Relaxed structures: HfTa2NbC4

One point defect at a time was put into HfTa2NbC4: Nb vacancy; Hf vacancy; Ta vacancy (site 1 of 2). The perfect cell has 32 atoms. Its lattice was held, and the atoms relaxed.

HfTa2NbC4 (Pmm2), relaxed in r2SCAN:
{"group": "Pmm2", "cell": {"a": 3.183, "b": 4.51, "c": 6.379}, "sites": [["C", "1b", 0, 0.5, 0.5045], ["C", "1b", 0, 0.5, 0.9942], ["C", "1c", 0.5, 0, 0.2554], ["C", "1c", 0.5, 0, 0.7443], ["Hf", "1a", 0, 0, 0.0017], ["Nb", "1d", 0.5, 0.5, 0.2558], ["Ta", "1a", 0, 0, 0.4975], ["Ta", "1d", 0.5, 0.5, 0.7466]]}

HfTa2NbC4 (Pmm2), relaxed in PBEsol:
{"group": "Pmm2", "cell": {"a": 3.164, "b": 4.483, "c": 6.34}, "sites": [["C", "1b", 0, 0.5, 0.5036], ["C", "1b", 0, 0.5, 0.9955], ["C", "1c", 0.5, 0, 0.2554], ["C", "1c", 0.5, 0, 0.7444], ["Hf", "1a", 0, 0, 0.0015], ["Nb", "1d", 0.5, 0.5, 0.2545], ["Ta", "1a", 0, 0, 0.498], ["Ta", "1d", 0.5, 0.5, 0.7473]]}

A neutral Nb vacancy in HfTa2NbC4 (Pmm2), 32-atom cell, relaxed in r2SCAN:
{"group": "Fmm2", "cell": {"a": 9.02, "b": 12.732, "c": 12.758}, "sites": [["C", "8b", 0.25, 0.25, 0.003], ["C", "8b", 0.25, 0.25, 0.2471], ["C", "8c", 0, 0.1251, 0.6233], ["C", "8c", 0, 0.1252, 0.8771], ["C", "8c", 0, 0.1265, 0.1223], ["C", "8c", 0, 0.1284, 0.3814], ["C", "8d", 0.2414, 0, 0.7446], ["C", "8d", 0.2493, 0, 0.5029], ["Hf", "16e", 0.2477, 0.1238, 0.3729], ["Nb", "4a", 0, 0, 0.749], ["Nb", "8c", 0, 0.2463, 0.2487], ["Ta", "4a", 0, 0, 0.0053], ["Ta", "4a", 0, 0, 0.497], ["Ta", "8c", 0, 0.2493, 0.4998], ["Ta", "16e", 0.2453, 0.1231, 0.127]]}

A neutral Nb vacancy in HfTa2NbC4 (Pmm2), 32-atom cell, relaxed in PBEsol:
{"group": "Fmm2", "cell": {"a": 8.966, "b": 12.654, "c": 12.68}, "sites": [["C", "8b", 0.25, 0.25, 0.0029], ["C", "8b", 0.25, 0.25, 0.2471], ["C", "8c", 0, 0.1251, 0.6237], ["C", "8c", 0, 0.1252, 0.8768], ["C", "8c", 0, 0.1261, 0.123], ["C", "8c", 0, 0.1281, 0.3803], ["C", "8d", 0.2425, 0, 0.7448], ["C", "8d", 0.2494, 0, 0.5028], ["Hf", "16e", 0.2478, 0.1239, 0.3731], ["Nb", "4a", 0, 0, 0.7491], ["Nb", "8c", 0, 0.2467, 0.2493], ["Ta", "4a", 0, 0, 0.0044], ["Ta", "4a", 0, 0, 0.4972], ["Ta", "8c", 0, 0.2495, 0.5002], ["Ta", "16e", 0.2463, 0.1234, 0.1267]]}

A neutral Hf vacancy in HfTa2NbC4 (Pmm2), 32-atom cell, relaxed in r2SCAN:
{"group": "Fmm2", "cell": {"a": 9.02, "b": 12.732, "c": 12.758}, "sites": [["C", "8b", 0.25, 0.25, 0.0023], ["C", "8b", 0.25, 0.25, 0.2486], ["C", "8c", 0, 0.125, 0.6276], ["C", "8c", 0, 0.1251, 0.3721], ["C", "8c", 0, 0.1267, 0.8693], ["C", "8c", 0, 0.1267, 0.1313], ["C", "8d", 0.2497, 0, 0.2484], ["C", "8d", 0.2499, 0, 0.5018], ["Hf", "4a", 0, 0, 0.4993], ["Hf", "8c", 0, 0.247, 0.9993], ["Nb", "16e", 0.2443, 0.1221, 0.8763], ["Ta", "4a", 0, 0, 0.2476], ["Ta", "4a", 0, 0, 0.7545], ["Ta", "8c", 0, 0.2498, 0.2503], ["Ta", "16e", 0.2457, 0.1224, 0.123]]}

A neutral Hf vacancy in HfTa2NbC4 (Pmm2), 32-atom cell, relaxed in PBEsol:
{"group": "Fmm2", "cell": {"a": 8.966, "b": 12.654, "c": 12.68}, "sites": [["C", "8b", 0.25, 0.25, 0.0018], ["C", "8b", 0.25, 0.25, 0.2489], ["C", "8c", 0, 0.125, 0.6276], ["C", "8c", 0, 0.1251, 0.3722], ["C", "8c", 0, 0.1259, 0.8701], ["C", "8c", 0, 0.1261, 0.1304], ["C", "8d", 0.2489, 0, 0.0013], ["C", "8d", 0.2499, 0, 0.2488], ["Hf", "4a", 0, 0, 0.4994], ["Hf", "8c", 0, 0.2472, 0.9994], ["Nb", "16e", 0.2454, 0.1228, 0.8761], ["Ta", "4a", 0, 0, 0.2478], ["Ta", "4a", 0, 0, 0.7539], ["Ta", "8c", 0, 0.25, 0.2503], ["Ta", "16e", 0.246, 0.1229, 0.1234]]}

A neutral Ta vacancy (site 1 of 2) in HfTa2NbC4 (Pmm2), 32-atom cell, relaxed in r2SCAN:
{"group": "Fmm2", "cell": {"a": 9.02, "b": 12.732, "c": 12.758}, "sites": [["C", "8b", 0.25, 0.25, 0.0017], ["C", "8b", 0.25, 0.25, 0.2482], ["C", "8c", 0, 0.124, 0.6287], ["C", "8c", 0, 0.124, 0.8712], ["C", "8c", 0, 0.129, 0.3745], ["C", "8c", 0, 0.1294, 0.1253], ["C", "8d", 0.2444, 0, 0.7485], ["C", "8d", 0.2499, 0, 0.002], ["Hf", "4a", 0, 0, 0.0027], ["Hf", "4a", 0, 0, 0.4956], ["Hf", "8c", 0, 0.2499, 0.5], ["Nb", "16e", 0.2455, 0.1235, 0.3723], ["Ta", "4a", 0, 0, 0.7506], ["Ta", "8c", 0, 0.2451, 0.2508], ["Ta", "16e", 0.2462, 0.1232, 0.1274]]}

A neutral Ta vacancy (site 1 of 2) in HfTa2NbC4 (Pmm2), 32-atom cell, relaxed in PBEsol:
{"group": "Fmm2", "cell": {"a": 8.966, "b": 12.654, "c": 12.68}, "sites": [["C", "8b", 0.25, 0.25, 0.0014], ["C", "8b", 0.25, 0.25, 0.2487], ["C", "8c", 0, 0.1241, 0.6285], ["C", "8c", 0, 0.1242, 0.8714], ["C", "8c", 0, 0.1282, 0.3738], ["C", "8c", 0, 0.1286, 0.1259], ["C", "8d", 0.2456, 0, 0.749], ["C", "8d", 0.2499, 0, 0.0014], ["Hf", "4a", 0, 0, 0.0023], ["Hf", "4a", 0, 0, 0.4963], ["Hf", "8c", 0, 0.2499, 0.4998], ["Nb", "16e", 0.2462, 0.1236, 0.3726], ["Ta", "4a", 0, 0, 0.7506], ["Ta", "8c", 0, 0.246, 0.2506], ["Ta", "16e", 0.2464, 0.1234, 0.1271]]}
